Monoclinic MgHg2Zn3O6 from first principles

MgHg2Zn3O6 was derived from CdZnO2 (P-4m2; itself made from ZnO by substitution) by replacing Cd by Mg, then replacing 66.7% of the Mg by Hg in an ordered pattern.

Method
Structure relaxed by PBEsol in the program VASP. Relaxed separately: the machine-learned potential MACE-MPA-0+D3(BJ).

Computing times, on virtual CPUs of a shared server
Method | k-points | One run
PBEsol (VASP) | 6×6×4 | 3.1 min on 2 CPUs
MACE-MPA-0+D3(BJ) | n/a | under 1 s on 1 CPU
One run is the wall time to compute the 12-atom cell from scratch, at fixed geometry with those k-points, plus any analysis of its bands, orbitals and charges, which differs between methods.

Properties
Property | Method and value
Formation energy (eV/atom) | PBEsol gives −1.244, MACE-MPA-0+D3(BJ) gives −1.352
Volume per atom (Å³) | PBEsol gives 13.52, MACE-MPA-0+D3(BJ) gives 13.82
Bulk modulus (GPa) | MACE-MPA-0+D3(BJ) gives 109

It has no band gap in PBEsol.

Stability
At 0 K, MACE-MPA-0+D3(BJ) finds no imaginary vibration in a supercell of 24 atoms. Its PBEsol energy of mixing from MgZnO2 and HgZnO2 in the P-4m2 structure is +11 meV/atom.

Structure
The crystal is monoclinic, C2 (No. 5), with a = 10.773 Å, b = 4.734 Å, c = 6.763 Å, β = 109.8°. Its sites are O 4c (0.1651, 0.885, 0.060), 4c (0.0174, 0.443, 0.761), 4c (0.3504, 0.423, 0.398); Zn 4c (0.3331, 0.671, 0.155), 2b (0, 0.656, 1/2); Hg 4c (0.1649, 0.168, 0.328); Mg 2a (0, 0.665, 0). Mg has 4 O at 1.98 to 1.99 Å; Zn has 4 O at 1.98 to 1.99 Å; Hg has 4 O at 2.24 to 2.26 Å.